Relaxed structures: Ba2HfFeO6

One point defect at a time was put into Ba2HfFeO6: O vacancy; Ba vacancy; Hf-on-Ba antisite. The perfect cell has 30 atoms. Its lattice was held, and the atoms relaxed.

Ba2HfFeO6 (Fm-3m), spin-polarized, relaxed in r2SCAN:
{"group": "Fm-3m", "cell": {"a": 8.108}, "sites": [["Ba", "8c", 0.25, 0.25, 0.25], ["Fe", "4a", 0, 0, 0], ["Hf", "4b", 0, 0, 0.5], ["O", "24e", 0, 0, 0.2432]]}

A neutral O vacancy in Ba2HfFeO6 (Fm-3m), 30-atom cell, spin-polarized, relaxed in r2SCAN:
{"group": "Fmm2", "cell": {"a": 8.108, "b": 24.323, "c": 8.108}, "sites": [["Ba", "8b", 0.25, 0.25, 0.4163], ["Ba", "16e", 0.2483, 0.0875, 0.4185], ["Fe", "4a", 0, 0, 0.6546], ["Fe", "8c", 0, 0.1672, 0.1633], ["Hf", "4a", 0, 0, 0.1882], ["Hf", "8c", 0, 0.1674, 0.6686], ["O", "4a", 0, 0, 0.423], ["O", "8c", 0, 0.0776, 0.6883], ["O", "8c", 0, 0.0804, 0.137], ["O", "8c", 0, 0.162, 0.4117], ["O", "8c", 0, 0.1677, 0.9207], ["O", "8c", 0, 0.2498, 0.1658], ["O", "8d", 0.2436, 0, 0.6716], ["O", "16e", 0.2449, 0.1653, 0.1669]]}

A neutral O vacancy in Ba2HfFeO6 (Fm-3m), 30-atom cell, spin-polarized, relaxed in PBEsol:
{"group": "Fmm2", "cell": {"a": 7.963, "b": 23.889, "c": 7.963}, "sites": [["Ba", "8b", 0.25, 0.25, 0.4164], ["Ba", "16e", 0.2469, 0.0857, 0.419], ["Fe", "4a", 0, 0, 0.6654], ["Fe", "8c", 0, 0.1665, 0.1637], ["Hf", "4a", 0, 0, 0.1862], ["Hf", "8c", 0, 0.1666, 0.6686], ["O", "4a", 0, 0, 0.4237], ["O", "8c", 0, 0.0765, 0.6866], ["O", "8c", 0, 0.0811, 0.1346], ["O", "8c", 0, 0.1618, 0.4087], ["O", "8c", 0, 0.1676, 0.9229], ["O", "8c", 0, 0.2499, 0.6653], ["O", "8d", 0.2398, 0, 0.6707], ["O", "16e", 0.2422, 0.1651, 0.1669]]}

A neutral Ba vacancy in Ba2HfFeO6 (Fm-3m), 30-atom cell, spin-polarized, relaxed in r2SCAN:
{"group": "I-4m2", "cell": {"a": 5.733, "c": 24.323}, "sites": [["Ba", "2c", 0, 0.5, 0.25], ["Ba", "4f", 0, 0.5, 0.084], ["Ba", "4f", 0, 0.5, 0.5873], ["Fe", "2b", 0, 0, 0.5], ["Fe", "4e", 0, 0, 0.1688], ["Hf", "2a", 0, 0, 0], ["Hf", "4e", 0, 0, 0.3286], ["O", "4e", 0, 0, 0.0872], ["O", "4e", 0, 0, 0.2432], ["O", "4e", 0, 0, 0.4198], ["O", "8g", 0.2424, 0.2424, 0.5], ["O", "16j", 0.2357, 0.2465, 0.1655]]}

A neutral Ba vacancy in Ba2HfFeO6 (Fm-3m), 30-atom cell, spin-polarized, relaxed in PBEsol:
{"group": "I-4m2", "cell": {"a": 5.631, "c": 23.889}, "sites": [["Ba", "2c", 0, 0.5, 0.25], ["Ba", "4f", 0, 0.5, 0.0841], ["Ba", "4f", 0, 0.5, 0.5873], ["Fe", "2b", 0, 0, 0.5], ["Fe", "4e", 0, 0, 0.1679], ["Hf", "2a", 0, 0, 0], ["Hf", "4e", 0, 0, 0.3282], ["O", "4e", 0, 0, 0.0866], ["O", "4e", 0, 0, 0.2439], ["O", "4e", 0, 0, 0.4207], ["O", "8g", 0.2382, 0.2382, 0.5], ["O", "16j", 0.2336, 0.2427, 0.1653]]}

A neutral Hf-on-Ba antisite in Ba2HfFeO6 (Fm-3m), 30-atom cell, spin-polarized, relaxed in r2SCAN:
30
Lattice="-4.0538 -4.0538 0 -4.0538 4.0538 0 0 -4.0538 -12.1614" pbc="T T T"
O -2.06 -3.868 -12.152
Fe -4.035 -8.069 -12.112
O -6.175 -4.511 -12.142
Hf -4.137 -4.089 -12.116
O -3.585 -6.164 -11.733
O -4.684 -2.186 -11.732
Hf -6.09 -1.588 -10.214
O -4.474 -0.268 -10.16
Ba -2.083 -1.998 -10.131
O -3.688 -4.288 -9.985
O -6.254 -3.239 -8.987
O -1.97 -4.416 -8.16
Hf -4.012 0.153 -8.182
O -4.428 -5.931 -8.069
Fe -3.9 -4.022 -8.096
O -3.759 -2.133 -8.107
O -4.108 -4.033 -6.233
O -3.862 0.012 -6.185
Ba -5.999 -2.002 -6.082
Ba -2.015 -2.045 -5.973
O -6.03 -0.001 -4.138
Fe -4.025 -0.009 -4.067
Hf -4.04 -4.07 -4.02
O -4.068 -2.008 -4.05
O -2.04 -0.053 -4.033
O -4.01 1.978 -4.049
Ba -6.096 -2.072 -2.111
O -4.043 -4.062 -1.955
Ba -2.033 -2.019 -1.997
O -4.105 -0.025 -1.953

A neutral Hf-on-Ba antisite in Ba2HfFeO6 (Fm-3m), 30-atom cell, spin-polarized, relaxed in PBEsol:
30
Lattice="-3.9814 -3.9814 0 -3.9814 3.9814 0 0 -3.9814 -11.9443" pbc="T T T"
Fe -3.978 -7.937 -11.918
O -6.076 -4.421 -11.935
Hf -4.052 -4.016 -11.899
O -3.492 -6.058 -11.531
O -4.602 -2.124 -11.526
Hf -5.981 -1.572 -9.979
O -4.38 -0.227 -10.002
O -3.611 -4.196 -9.858
Ba -2.024 -1.972 -9.949
O -6.04 -3.242 -8.754
O -1.949 -4.363 -8.037
Fe -3.902 -3.928 -7.969
Hf -3.919 0.104 -8.022
O -4.332 -5.857 -7.937
O -3.661 -2.016 -7.948
O -4.065 -3.96 -6.063
Ba -5.917 -1.96 -5.995
O -3.82 0.017 -6.025
Ba -1.979 -2.021 -5.891
O -5.905 0.001 -4.055
Hf -3.983 -3.998 -3.978
O -4.007 -1.945 -3.966
Fe -3.966 -0.016 -3.988
O -3.949 1.913 -3.963
O -2.047 -0.057 -3.945
Ba -5.994 -2.028 -2.072
O -3.966 -3.995 -1.916
Ba -2.003 -1.992 -1.946
O -4.041 -0.032 -1.946
O -1.991 0.23 -0.054
